Relaxed structures: ScPb2TaO6

In ScPb2TaO6, every Sc atom was replaced by Al, La or Bi. Each began in the structure of ScPb2TaO6, and the atoms and the lattice relaxed within its symmetry.

BiPb2TaO6 (Amm2), unstable to distortion according to a learned potential, relaxed in PBE:
{"group": "Amm2", "cell": {"a": 8.084, "b": 6.39, "c": 6.989}, "sites": [["Bi", "2a", 0, 0, 0.4984], ["O", "4c", 0.2828, 0, 0.5847], ["O", "4d", 0, 0.2172, 0.8095], ["O", "4e", 0.5, 0.2307, 0.3153], ["Pb", "4c", 0.234, 0, 0.912], ["Ta", "2b", 0.5, 0, 0.4726]]}

AlPb2TaO6 (Amm2), held on the lattice of ScPb2TaO6, relaxed in PBE:
{"group": "Amm2", "cell": {"a": 8.17, "b": 5.848, "c": 5.951}, "sites": [["Al", "2a", 0, 0, 0.4964], ["O", "4c", 0.2519, 0, 0.5496], ["O", "4d", 0, 0.2452, 0.8072], ["O", "4e", 0.5, 0.247, 0.2937], ["Pb", "4c", 0.2167, 0, 0.9589], ["Ta", "2b", 0.5, 0, 0.4987]]}
